Relaxed structures: ZrP

In ZrP, one Zr atom in 16 was replaced by Nb or Hf. All runs used one cell of 32 atoms, in which the atoms and the lattice relaxed.

Nb substituting for Zr in ZrP (P63/mmc), 1 in 16, relaxed in r2SCAN (VASP):
{"group": "P3m1", "cell": {"a": 7.404, "c": 12.496}, "sites": [["Nb", "1a", 0, 0, 0.611], ["P", "1a", 0, 0, 0.2504], ["P", "1b", "1/3", "2/3", 0.4999], ["P", "1b", "1/3", "2/3", 0.9989], ["P", "1c", "2/3", "1/3", 0.749], ["P", "3d", 0.1639, 0.3277, 0.7475], ["P", "3d", 0.3302, 0.1651, 0.5024], ["P", "3d", 0.3334, 0.1667, 0.9997], ["P", "3d", 0.5002, 0.0004, 0.2511], ["Zr", "1a", 0, 0, 0.8824], ["Zr", "1c", "2/3", "1/3", 0.1166], ["Zr", "1c", "2/3", "1/3", 0.387], ["Zr", "3d", 0.0009, 0.5005, 0.6162], ["Zr", "3d", 0.1654, 0.3309, 0.3857], ["Zr", "3d", 0.167, 0.3341, 0.1162], ["Zr", "3d", 0.5002, 0.0003, 0.8829]]}

Nb substituting for Zr in ZrP (P63/mmc), 1 in 16, relaxed in PBEsol (VASP):
{"group": "P3m1", "cell": {"a": 7.314, "c": 12.426}, "sites": [["Nb", "1a", 0, 0, 0.6117], ["P", "1a", 0, 0, 0.2504], ["P", "1b", "1/3", "2/3", 0.4999], ["P", "1b", "1/3", "2/3", 0.9989], ["P", "1c", "2/3", "1/3", 0.7489], ["P", "3d", 0.1636, 0.3272, 0.7474], ["P", "3d", 0.3301, 0.1651, 0.5025], ["P", "3d", 0.3335, 0.1668, 0.9997], ["P", "3d", 0.5002, 0.0004, 0.2511], ["Zr", "1a", 0, 0, 0.883], ["Zr", "1c", "2/3", "1/3", 0.1164], ["Zr", "1c", "2/3", "1/3", 0.3873], ["Zr", "3d", 0.0009, 0.5005, 0.6159], ["Zr", "3d", 0.1656, 0.3312, 0.3857], ["Zr", "3d", 0.167, 0.334, 0.116], ["Zr", "3d", 0.5001, 0.0002, 0.883]]}

Hf substituting for Zr in ZrP (P63/mmc), 1 in 16, relaxed in r2SCAN (VASP):
{"group": "P3m1", "cell": {"a": 7.413, "c": 12.542}, "sites": [["Hf", "1a", 0, 0, 0.6168], ["P", "1a", 0, 0, 0.25], ["P", "1b", "1/3", "2/3", 0.5], ["P", "1b", "1/3", "2/3", 0.9996], ["P", "1c", "2/3", "1/3", 0.7498], ["P", "3d", 0.1656, 0.3312, 0.7489], ["P", "3d", 0.3308, 0.1654, 0.5011], ["P", "3d", 0.3334, 0.1667, 0.9999], ["P", "3d", 0.5002, 0.0004, 0.2503], ["Zr", "1a", 0, 0, 0.8838], ["Zr", "1c", "2/3", "1/3", 0.116], ["Zr", "1c", "2/3", "1/3", 0.385], ["Zr", "3d", 0.0001, 0.5, 0.6159], ["Zr", "3d", 0.1667, 0.3334, 0.1159], ["Zr", "3d", 0.1667, 0.3335, 0.384], ["Zr", "3d", 0.5002, 0.0004, 0.8837]]}

Hf substituting for Zr in ZrP (P63/mmc), 1 in 16, relaxed in PBEsol (VASP):
{"group": "P3m1", "cell": {"a": 7.324, "c": 12.474}, "sites": [["Hf", "1a", 0, 0, 0.6166], ["P", "1a", 0, 0, 0.25], ["P", "1b", "1/3", "2/3", 0.5], ["P", "1b", "1/3", "2/3", 0.9996], ["P", "1c", "2/3", "1/3", 0.7498], ["P", "3d", 0.1658, 0.3316, 0.7491], ["P", "3d", 0.3313, 0.1656, 0.5009], ["P", "3d", 0.3334, 0.1667, 0.9999], ["P", "3d", 0.5002, 0.0004, 0.2502], ["Zr", "1a", 0, 0, 0.8841], ["Zr", "1c", "2/3", "1/3", 0.1158], ["Zr", "1c", "2/3", "1/3", 0.3851], ["Zr", "3d", 0.0001, 0.5, 0.6157], ["Zr", "3d", 0.1667, 0.3334, 0.1157], ["Zr", "3d", 0.1667, 0.3334, 0.3842], ["Zr", "3d", 0.5001, 0.0002, 0.8839]]}
